Relaxed structures: TiPdTe4

In TiPdTe4, one Ti atom in 4 was replaced by Zr, Sn or Pb. All runs used one cell of 24 atoms, in which the atoms and the lattice relaxed.

TiPdTe4 (P-3m1), relaxed in SCAN+rVV10 (VASP):
{"group": "P-3m1", "cell": {"a": 3.927, "c": 11.742}, "sites": [["Pd", "1a", 0, 0, 0], ["Te", "2d", "1/3", "2/3", 0.1171], ["Te", "2d", "1/3", "2/3", 0.639], ["Ti", "1b", 0, 0, 0.5]]}

Zr substituting for Ti in TiPdTe4 (P-3m1), 1 in 4, relaxed in r2SCAN+rVV10 (our DFT code):
{"group": "P-3m1", "cell": {"a": 7.905, "c": 11.924}, "sites": [["Pd", "1a", 0, 0, 0], ["Pd", "3e", 0, 0.5, 0], ["Te", "2d", "1/3", "2/3", 0.1164], ["Te", "2d", "1/3", "2/3", 0.6361], ["Te", "6i", 0.1669, 0.3337, 0.8832], ["Te", "6i", 0.1718, 0.3436, 0.3593], ["Ti", "3f", 0, 0.5, 0.5], ["Zr", "1b", 0, 0, 0.5]]}

Zr substituting for Ti in TiPdTe4 (P-3m1), 1 in 4, relaxed in rVV10 (our DFT code):
{"group": "P-3m1", "cell": {"a": 8.034, "c": 12.021}, "sites": [["Pd", "1a", 0, 0, 0], ["Pd", "3e", 0, 0.5, 0], ["Te", "2d", "1/3", "2/3", 0.1183], ["Te", "2d", "1/3", "2/3", 0.6365], ["Te", "6i", 0.1669, 0.3338, 0.881], ["Te", "6i", 0.1716, 0.3433, 0.359], ["Ti", "3f", 0, 0.5, 0.5], ["Zr", "1b", 0, 0, 0.5]]}

Zr substituting for Ti in TiPdTe4 (P-3m1), 1 in 4, relaxed in SCAN+rVV10 (VASP):
{"group": "P-3m1", "cell": {"a": 7.893, "c": 11.792}, "sites": [["Pd", "1a", 0, 0, 0], ["Pd", "3e", 0, 0.5, 0], ["Te", "2d", "1/3", "2/3", 0.1154], ["Te", "2d", "1/3", "2/3", 0.6376], ["Te", "6i", 0.1669, 0.3338, 0.8844], ["Te", "6i", 0.1721, 0.3442, 0.3574], ["Ti", "3f", 0, 0.5, 0.5], ["Zr", "1b", 0, 0, 0.5]]}

Sn substituting for Ti in TiPdTe4 (P-3m1), 1 in 4, relaxed in r2SCAN+rVV10 (our DFT code):
{"group": "P-3m1", "cell": {"a": 8.052, "c": 11.54}, "sites": [["Pd", "1a", 0, 0, 0], ["Pd", "3e", 0, 0.5, 0], ["Sn", "1b", 0, 0, 0.5], ["Te", "2d", "1/3", "2/3", 0.118], ["Te", "2d", "1/3", "2/3", 0.6394], ["Te", "6i", 0.1667, 0.3334, 0.8833], ["Te", "6i", 0.1768, 0.3536, 0.3594], ["Ti", "3f", 0, 0.5, 0.5]]}

Sn substituting for Ti in TiPdTe4 (P-3m1), 1 in 4, relaxed in rVV10 (our DFT code):
{"group": "P-3m1", "cell": {"a": 8.209, "c": 11.611}, "sites": [["Pd", "1a", 0, 0, 0], ["Pd", "3e", 0, 0.5, 0], ["Sn", "1b", 0, 0, 0.5], ["Te", "2d", "1/3", "2/3", 0.1194], ["Te", "2d", "1/3", "2/3", 0.6395], ["Te", "6i", 0.1666, 0.3333, 0.8813], ["Te", "6i", 0.1786, 0.3572, 0.3585], ["Ti", "3f", 0, 0.5, 0.5]]}

Sn substituting for Ti in TiPdTe4 (P-3m1), 1 in 4, relaxed in SCAN+rVV10 (VASP):
{"group": "P-3m1", "cell": {"a": 8.059, "c": 11.271}, "sites": [["Pd", "1a", 0, 0, 0], ["Pd", "3e", 0, 0.5, 0], ["Sn", "1b", 0, 0, 0.5], ["Te", "2d", "1/3", "2/3", 0.12], ["Te", "2d", "1/3", "2/3", 0.6423], ["Te", "6i", 0.1669, 0.3339, 0.8843], ["Te", "6i", 0.1783, 0.3565, 0.356], ["Ti", "3f", 0, 0.5, 0.5]]}

Pb substituting for Ti in TiPdTe4 (P-3m1), 1 in 4, relaxed in r2SCAN+rVV10 (our DFT code):
{"group": "P-3m1", "cell": {"a": 8.107, "c": 11.414}, "sites": [["Pb", "1b", 0, 0, 0.5], ["Pd", "1a", 0, 0, 0], ["Pd", "3e", 0, 0.5, 0], ["Te", "2d", "1/3", "2/3", 0.1183], ["Te", "2d", "1/3", "2/3", 0.6395], ["Te", "6i", 0.1668, 0.3336, 0.8836], ["Te", "6i", 0.1817, 0.3633, 0.3555], ["Ti", "3f", 0, 0.5, 0.5]]}

Pb substituting for Ti in TiPdTe4 (P-3m1), 1 in 4, relaxed in rVV10 (our DFT code):
{"group": "P-3m1", "cell": {"a": 8.251, "c": 11.558}, "sites": [["Pb", "1b", 0, 0, 0.5], ["Pd", "1a", 0, 0, 0], ["Pd", "3e", 0, 0.5, 0], ["Te", "2d", "1/3", "2/3", 0.1186], ["Te", "2d", "1/3", "2/3", 0.6392], ["Te", "6i", 0.1667, 0.3333, 0.8816], ["Te", "6i", 0.1825, 0.365, 0.3556], ["Ti", "3f", 0, 0.5, 0.5]]}

Pb substituting for Ti in TiPdTe4 (P-3m1), 1 in 4, relaxed in SCAN+rVV10 (VASP):
{"group": "P-3m1", "cell": {"a": 8.095, "c": 11.189}, "sites": [["Pb", "1b", 0, 0, 0.5], ["Pd", "1a", 0, 0, 0], ["Pd", "3e", 0, 0.5, 0], ["Te", "2d", "1/3", "2/3", 0.1207], ["Te", "2d", "1/3", "2/3", 0.6424], ["Te", "6i", 0.1671, 0.3342, 0.8847], ["Te", "6i", 0.1819, 0.3639, 0.3526], ["Ti", "3f", 0, 0.5, 0.5]]}
